Crystal record: Zn3STe2 (C222)

This crystal was derived from Zn3SeTe2 (I-4m2; itself made from ZnTe by substitution) by rearranging the Se and Te atoms into a pattern of space group C222, then replacing Se by S.

VASP relaxed the cell in PBEsol, with PBE PAW potentials (S, Zn, Te), a 450 eV cutoff, Gaussian smearing of 0.02 eV. That geometry also served for the hybrid HSE06@PBE (GPAW). A copy was also relaxed with the machine-learned potential PET-MAD-S 1.6.

Computing times, on virtual CPUs of a shared server
Method | k-points | One run
PBEsol (VASP) | 4×4×4 | not given
HSE06@PBE (GPAW) | 2×2×2 | 3.7 min on 2 CPUs
PET-MAD-S 1.6 | n/a | under 1 s on 1 CPU
One run is the wall time to compute the 12-atom cell from scratch, at fixed geometry with those k-points, plus any analysis of its bands, orbitals and charges, which differs between methods.

Spin-orbit coupling is left out of the properties listed below, though the crystal holds Te. The formation energy's elemental references include the S8 molecule.

data_Zn3STe2
_symmetry_space_group_name_H-M 'C222'
_symmetry_Int_Tables_number 21
_cell_length_a 5.844
_cell_length_b 17.466
_cell_length_c 5.831
_cell_angle_alpha 90
_cell_angle_beta 90
_cell_angle_gamma 90
loop_
_atom_site_label
_atom_site_fract_x
_atom_site_fract_y
_atom_site_fract_z
Zn1 0.2318 0.0907 0.7371
Zn2 0.25 0.25 0.2874
Te1 0 0.5 0.5
Te2 0 0 0
S1 0 0.1695 0.5
Te3 0 0.3287 0

At 0 K, PET-MAD-S 1.6 finds no imaginary vibration in a supercell of 48 atoms.

Property | Method and value
Band gap (eV) | PBEsol gives 1.03, HSE06@PBE gives 1.99
Formation energy (eV/atom) | PBEsol gives −0.492, PET-MAD-S 1.6 gives −0.690
Volume per atom (Å³) | PBEsol gives 24.80, PET-MAD-S 1.6 gives 25.29
Bulk modulus (GPa) | PET-MAD-S 1.6 gives 54
Harmonic-mean electron mass (m_e) | PBEsol gives 0.108

In PBEsol the gap is direct in this ordered cell; the valence edge is mainly Te p; the conduction edge is mainly Zn s and Te s. The force field Stillinger-Weber disagrees on the bulk modulus, giving 82 GPa.